Crystal record: HfZrRuRh (F-43m)

The starting structure is a calculated one from the Open Quantum Materials Database.

Method
Our DFT code relaxed the cell in r2SCAN, with our DFT code's soft PAW datasets, plane waves to 500 eV, Gaussian smearing of 0.1 eV. That geometry also served for the hybrid HSE06 (our DFT code) and the hybrid HISS+SOC (our DFT code). A copy was also relaxed with PBEsol (our DFT code).

Computing times, on virtual CPUs of a shared AMD EPYC server
Method | k-points | One run
r2SCAN (our DFT code) | 10×10×10 | 39 s on 1 CPU
r2SCAN (VASP) | 10×10×10 | not given
PBEsol (our DFT code) | 10×10×10 | 25 s on 1 CPU
r2SCAN+rVV10+SOC (our DFT code) | 10×10×10 | 75 s on 1 CPU
HLE17 (VASP) | 10×10×10 | not given
HSE06 (our DFT code) | 10×10×10 | 39 s on 8 CPUs
HISS+SOC (our DFT code) | 10×10×10 | 2.7 min on 16 CPUs
One run is the wall time to compute the 4-atom cell from scratch, at fixed geometry with those k-points, plus any analysis of its bands, orbitals and charges, which differs between methods.

HSE06 tends to make a metal's bands too wide and its moments too large, so a GGA is often nearer to measurement. HISS+SOC tends to make a metal's bands too wide and its moments too large, so a GGA is often nearer to measurement. HISS is a doubly range-separated hybrid on PBE, with exact exchange only at middle range. The density of states is a broadened average over interpolated bands, and can be 20% or more from the value at the Fermi level itself.

Properties
Formation energy (eV/atom): r2SCAN gives −0.800, PBEsol gives −0.730
Volume per atom (Å³): r2SCAN gives 17.22, PBEsol gives 16.86
Bulk modulus (GPa): PBEsol gives 196
Density of states at E_F (states/eV per atom): r2SCAN gives 0.74, HSE06 gives 0.66, PBEsol gives 0.74, HISS+SOC gives 0.64
Shear modulus (GPa): PBEsol gives 47
Debye temperature from elasticity (K): PBEsol gives 265
Highest phonon at Γ (cm⁻¹): PBEsol gives 199

It has no band gap in r2SCAN. It has none in HSE06 or HISS+SOC either.

Stability
At 0 K, PBEsol finds no imaginary vibration at the zone centre.

Structure
data_HfZrRuRh
_symmetry_space_group_name_H-M 'F-43m'
_symmetry_Int_Tables_number 216
_cell_length_a 6.507
_cell_length_b 6.507
_cell_length_c 6.507
_cell_angle_alpha 90
_cell_angle_beta 90
_cell_angle_gamma 90
loop_
_atom_site_label
_atom_site_fract_x
_atom_site_fract_y
_atom_site_fract_z
Zr1 0 0 0.5
Ru1 0.25 0.25 0.25
Rh1 0.25 0.25 0.75
Hf1 0 0 0